Relaxed structures: Sc2CoAs

In Sc2CoAs, a fraction x of the As atoms was replaced by P. Every composition used one cell of 12 atoms with 3 of these sites, and the atoms and the lattice relaxed.

Sc2CoAs (started in Amm2), relaxed in vdW-DF3-opt2 (Quantum ESPRESSO):
{"group": "C2", "cell": {"a": 3.568, "b": 9.869, "c": 3.881, "beta": 90.01}, "sites": [["As", "2b", 0, 0.4299, 0.5], ["Co", "2a", 0, 0.2699, 0], ["Sc", "2a", 0, 0.0013, 0], ["Sc", "2b", 0, 0.7137, 0.5]]}

Sc2CoAs (Amm2), relaxed in r2SCAN+rVV10 (our DFT code):
{"group": "Amm2", "cell": {"a": 3.876, "b": 3.581, "c": 9.893}, "sites": [["As", "2b", 0.5, 0, 0.4284], ["Co", "2a", 0, 0, 0.2721], ["Sc", "2a", 0, 0, 0.0004], ["Sc", "2b", 0.5, 0, 0.7138]]}

Sc6Co3As2P (C2), relaxed in PBEsol (our DFT code):
{"group": "C2", "cell": {"a": 8.42, "b": 9.754, "c": 5.221, "beta": 112.0}, "sites": [["As", "4c", 0.1642, 0.0947, 0.8322], ["Co", "2a", 0, 0.9379, 0], ["Co", "4c", 0.1663, 0.4466, 0.3441], ["P", "2b", 0, 0.5906, 0.5], ["Sc", "2a", 0, 0.6635, 0], ["Sc", "2b", 0, 0.8763, 0.5], ["Sc", "4c", 0.1638, 0.3816, 0.8317], ["Sc", "4c", 0.1723, 0.1652, 0.3353]]}

Sc6Co3As2P (C2), relaxed in vdW-DF3-opt2 (Quantum ESPRESSO):
{"group": "C2", "cell": {"a": 8.465, "b": 9.795, "c": 5.243, "beta": 112.19}, "sites": [["As", "4c", 0.1641, 0.0966, 0.8324], ["Co", "2a", 0, 0.9343, 0], ["Co", "4c", 0.1661, 0.4431, 0.3436], ["P", "2b", 0, 0.5925, 0.5], ["Sc", "2a", 0, 0.6645, 0], ["Sc", "2b", 0, 0.8766, 0.5], ["Sc", "4c", 0.1639, 0.382, 0.8316], ["Sc", "4c", 0.1725, 0.1666, 0.3358]]}

Sc6Co3As2P (C2), relaxed in r2SCAN+rVV10 (our DFT code):
{"group": "C2", "cell": {"a": 8.462, "b": 9.829, "c": 5.25, "beta": 111.9}, "sites": [["As", "4c", 0.1644, 0.0951, 0.8326], ["Co", "2a", 0, 0.9365, 0], ["Co", "4c", 0.1661, 0.4454, 0.3432], ["P", "2b", 0, 0.5908, 0.5], ["Sc", "2a", 0, 0.664, 0], ["Sc", "2b", 0, 0.8771, 0.5], ["Sc", "4c", 0.164, 0.3818, 0.8314], ["Sc", "4c", 0.172, 0.1657, 0.3354]]}

Sc6Co3As2P (C2), relaxed in HSE06 (our DFT code):
{"group": "C2", "cell": {"a": 8.613, "b": 9.835, "c": 5.264, "beta": 114.51}, "sites": [["As", "4c", 0.1649, 0.0958, 0.8321], ["Co", "2a", 0, 0.936, 0], ["Co", "4c", 0.1663, 0.442, 0.3399], ["P", "2b", 0, 0.5925, 0.5], ["Sc", "2a", 0, 0.6656, 0], ["Sc", "2b", 0, 0.8773, 0.5], ["Sc", "4c", 0.1637, 0.3819, 0.8294], ["Sc", "4c", 0.1717, 0.1667, 0.3347]]}

Sc6Co3AsP2 (C2), relaxed in PBEsol (our DFT code):
{"group": "C2", "cell": {"a": 8.348, "b": 9.691, "c": 5.191, "beta": 111.55}, "sites": [["As", "2b", 0, 0.9283, 0.5], ["Co", "2a", 0, 0.2854, 0], ["Co", "4c", 0.1668, 0.7773, 0.322], ["P", "4c", 0.1685, 0.4239, 0.8343], ["Sc", "2a", 0, 0.9972, 0], ["Sc", "2b", 0, 0.2164, 0.5], ["Sc", "4c", 0.1616, 0.4963, 0.3322], ["Sc", "4c", 0.1697, 0.7111, 0.8345]]}

Sc6Co3AsP2 (C2), relaxed in vdW-DF3-opt2 (Quantum ESPRESSO):
{"group": "C2", "cell": {"a": 8.39, "b": 9.724, "c": 5.212, "beta": 111.72}, "sites": [["As", "2b", 0, 0.9302, 0.5], ["Co", "2a", 0, 0.2822, 0], ["Co", "4c", 0.167, 0.774, 0.3222], ["P", "4c", 0.1687, 0.4258, 0.8341], ["Sc", "2a", 0, 0.9985, 0], ["Sc", "2b", 0, 0.2169, 0.5], ["Sc", "4c", 0.1614, 0.4973, 0.3318], ["Sc", "4c", 0.1696, 0.7113, 0.8345]]}

Sc6Co3AsP2 (C2), relaxed in r2SCAN+rVV10 (our DFT code):
{"group": "C2", "cell": {"a": 8.39, "b": 9.769, "c": 5.219, "beta": 111.46}, "sites": [["As", "2b", 0, 0.9286, 0.5], ["Co", "2a", 0, 0.2847, 0], ["Co", "4c", 0.1668, 0.7761, 0.3225], ["P", "4c", 0.1685, 0.4241, 0.834], ["Sc", "2a", 0, 0.9975, 0], ["Sc", "2b", 0, 0.2166, 0.5], ["Sc", "4c", 0.1618, 0.4966, 0.3321], ["Sc", "4c", 0.1695, 0.7117, 0.8347]]}

Sc2CoP (Amm2), relaxed in r2SCAN (our DFT code):
{"group": "Amm2", "cell": {"a": 3.769, "b": 3.581, "c": 9.74}, "sites": [["Co", "2a", 0, 0, 0.2822], ["P", "2b", 0.5, 0, 0.4242], ["Sc", "2a", 0, 0, 0.9953], ["Sc", "2b", 0.5, 0, 0.7131]]}

Sc2CoP (Amm2), relaxed in PBEsol (our DFT code):
{"group": "Amm2", "cell": {"a": 3.741, "b": 3.547, "c": 9.632}, "sites": [["Co", "2a", 0, 0, 0.2825], ["P", "2b", 0.5, 0, 0.4242], ["Sc", "2a", 0, 0, 0.9956], ["Sc", "2b", 0.5, 0, 0.7125]]}

Sc2CoP (Amm2), relaxed in vdW-DF3-opt2 (Quantum ESPRESSO):
{"group": "Amm2", "cell": {"a": 3.759, "b": 3.555, "c": 9.662}, "sites": [["Co", "2a", 0, 0, 0.2795], ["P", "2b", 0.5, 0, 0.426], ["Sc", "2a", 0, 0, 0.9964], ["Sc", "2b", 0.5, 0, 0.7128]]}

Sc2CoP (Amm2), relaxed in r2SCAN+rVV10 (our DFT code):
{"group": "Amm2", "cell": {"a": 3.759, "b": 3.57, "c": 9.713}, "sites": [["Co", "2a", 0, 0, 0.2817], ["P", "2b", 0.5, 0, 0.4244], ["Sc", "2a", 0, 0, 0.9957], ["Sc", "2b", 0.5, 0, 0.713]]}

Sc2CoP (Amm2), relaxed in HSE06 (our DFT code):
{"group": "Amm2", "cell": {"a": 3.868, "b": 3.462, "c": 9.734}, "sites": [["Co", "2a", 0, 0, 0.2785], ["P", "2b", 0.5, 0, 0.4259], ["Sc", "2a", 0, 0, 0.9968], ["Sc", "2b", 0.5, 0, 0.7136]]}
